Relaxed structures: Ga4PAs3

In strained Ga4PAs3, one Ga atom in 16 (site 4 of 4) was replaced by Si, Ge or Sn. All runs used one cell of 32 atoms, in which the atoms and the lattice normal to the strained plane relaxed.

Ga4PAs3 (R3m), under -0.5% of biaxial strain in the (0001) plane ({111} on the underlying cubic axes), relaxed in PBE:
{"group": "R3m", "cell": {"a": 4.001, "c": 39.438}, "sites": [["As", "3a", 0, 0, 0.0612], ["As", "3a", 0, 0, 0.5636], ["As", "3a", 0, 0, 0.8124], ["Ga", "3a", 0, 0, 0.2519], ["Ga", "3a", 0, 0, 0.5007], ["Ga", "3a", 0, 0, 0.7495], ["Ga", "3a", 0, 0, 0.9982], ["P", "3a", 0, 0, 0.3125]]}

Si substituting for Ga (site 4 of 4) in Ga4PAs3 (R3m), under -0.5% of biaxial strain in the (0001) plane ({111} on the underlying cubic axes), 1 in 16, relaxed in PBE:
{"group": "R3m", "cell": {"a": 8.002, "c": 39.534}, "sites": [["As", "3a", 0, 0, 0.0613], ["As", "3a", 0, 0, 0.5633], ["As", "3a", 0, 0, 0.8132], ["As", "9b", 0.0008, 0.5004, 0.0609], ["As", "9b", 0.1669, 0.3337, 0.1455], ["As", "9b", 0.1691, 0.3383, 0.8976], ["Ga", "3a", 0, 0, 0.5004], ["Ga", "3a", 0, 0, 0.7495], ["Ga", "3a", 0, 0, 0.9985], ["Ga", "9b", 0.0039, 0.502, 0.2528], ["Ga", "9b", 0.1669, 0.3337, 0.0826], ["Ga", "9b", 0.1674, 0.3347, 0.3311], ["Ga", "9b", 0.1679, 0.3359, 0.8339], ["P", "3a", 0, 0, 0.3103], ["P", "9b", 0.1669, 0.3337, 0.6461], ["Si", "3a", 0, 0, 0.252]]}

Ge substituting for Ga (site 4 of 4) in Ga4PAs3 (R3m), under -0.5% of biaxial strain in the (0001) plane ({111} on the underlying cubic axes), 1 in 16, relaxed in PBE:
{"group": "R3m", "cell": {"a": 8.002, "c": 39.671}, "sites": [["As", "3a", 0, 0, 0.0613], ["As", "3a", 0, 0, 0.5633], ["As", "3a", 0, 0, 0.8123], ["As", "9b", 0.0004, 0.5002, 0.0611], ["As", "9b", 0.0051, 0.5025, 0.5634], ["As", "9b", 0.1669, 0.3337, 0.1455], ["Ga", "3a", 0, 0, 0.5005], ["Ga", "3a", 0, 0, 0.7493], ["Ga", "3a", 0, 0, 0.9985], ["Ga", "9b", 0.0035, 0.5018, 0.2529], ["Ga", "9b", 0.1668, 0.3336, 0.0827], ["Ga", "9b", 0.1669, 0.3339, 0.8335], ["Ga", "9b", 0.1674, 0.3348, 0.3316], ["Ge", "3a", 0, 0, 0.2517], ["P", "3a", 0, 0, 0.3124], ["P", "9b", 0.1669, 0.3337, 0.6461]]}

Sn substituting for Ga (site 4 of 4) in Ga4PAs3 (R3m), under -0.5% of biaxial strain in the (0001) plane ({111} on the underlying cubic axes), 1 in 16, relaxed in PBE:
{"group": "R3m", "cell": {"a": 8.002, "c": 39.984}, "sites": [["As", "3a", 0, 0, 0.0612], ["As", "3a", 0, 0, 0.5633], ["As", "3a", 0, 0, 0.8113], ["As", "9b", 0.0197, 0.5098, 0.562], ["As", "9b", 0.1668, 0.3336, 0.3947], ["As", "9b", 0.1671, 0.3343, 0.1453], ["Ga", "3a", 0, 0, 0.5005], ["Ga", "3a", 0, 0, 0.7492], ["Ga", "3a", 0, 0, 0.9986], ["Ga", "9b", 0.0002, 0.5001, 0.7494], ["Ga", "9b", 0.0009, 0.5005, 0.4993], ["Ga", "9b", 0.0046, 0.5023, 0.2533], ["Ga", "9b", 0.1687, 0.3373, 0.3325], ["P", "3a", 0, 0, 0.3159], ["P", "9b", 0.1669, 0.3338, 0.6462], ["Sn", "3a", 0, 0, 0.2519]]}
